Relaxed structures: CoFe2O4

The atoms and the lattice relaxed at zero pressure.

CoFe2O4 (Fd-3m), spin-polarized, relaxed in PBE+U (VASP):
{"group": "Fd-3m", "origin": 2, "cell": {"a": 8.516}, "sites": [["Co", "8a", 0.125, 0.125, 0.125], ["Fe", "16d", 0, 0, 0.5], ["O", "32e", 0.0097, 0.0097, 0.7403]]}
